Computed properties of InAl5 (P4/mmm)

The starting structure is a calculated one from the Alexandria database (agm003195585).

Method
The geometry is from r2SCAN (our DFT code, 500 eV cutoff) under symmetry constraints. Values from the hybrid HSE06 (our DFT code) follow a separate relaxation.

Computing times, on virtual CPUs of a shared AMD EPYC server
Method | k-points | One run
r2SCAN (our DFT code) | 12×12×3 | 28 s on 1 CPU
LAK (VASP) | 12×12×3 | not given
HSE06 (our DFT code) | 10×10×3 | 40 s on 2 CPUs
One run is the wall time to compute the 6-atom cell from scratch, at fixed geometry with those k-points, plus any analysis of its bands, orbitals and charges, which differs between methods.

The plasma energy is the unscreened one, from the bands' slopes on the Fermi surface, which was sampled on a fine grid of its own, and not on the k-mesh. It is not the plasmon's energy, which is shifted by transitions between bands. Among metals that have been measured, Drude fits to optical data mostly come within 10% of such values for simple and noble metals. They are up to about 40% lower for transition metals and their compounds, and lower still for strongly correlated ones. The mean over directions is a root mean square. The resistivity is only the part that phonons cause in a perfect, ordered crystal, by the Boltzmann equation with harmonic phonons and no thermal expansion. In tests, half of 74 compounds measured 1.1 to 2 times r2SCAN's value, or 1.2 to 2.1 times PBEsol's, in part from their defects. A quarter measured more, carbides often several times as much, and a few about a third less than was computed. The mean over directions is the inverse of the mean conductivity, and is near a polycrystal's value. HSE06 tends to make a metal's bands too wide and its moments too large, so a GGA is often nearer to measurement.

Properties
Method | Formation energy (eV/atom) | Volume per atom (Å³) | Resistivity from phonons at 300 K (mean over directions), in μΩ cm | Drude plasma energy (mean over directions), in eV
r2SCAN | 0.083 | 17.60 | 4.17 | 11.61
HSE06 | 0.083 | 18.06 | n/a | n/a

It has no band gap in r2SCAN, and the states at the Fermi level are mainly Al p and Al s. It has none in HSE06 either.

Stability
At 0 K, r2SCAN finds no imaginary vibration in a supercell of 192 atoms, though the machine-learned potential PET-OMAD-S finds it unstable, with imaginary vibration in a supercell of 24 atoms (down to 26i cm⁻¹). In r2SCAN it is unstable against its elements.

Structure
The crystal is tetragonal (P4/mmm). Its primitive cell in fractional coordinates:
a, b, c = 2.939, 2.939, 12.225 Å; α, β, γ = 90°, 90°, 90°
Al 0.5 0.5 0.5
Al 0 0 0.3425
Al 0 0 0.6575
Al 0.5 0.5 0.1896
Al 0.5 0.5 0.8104
In 0 0 0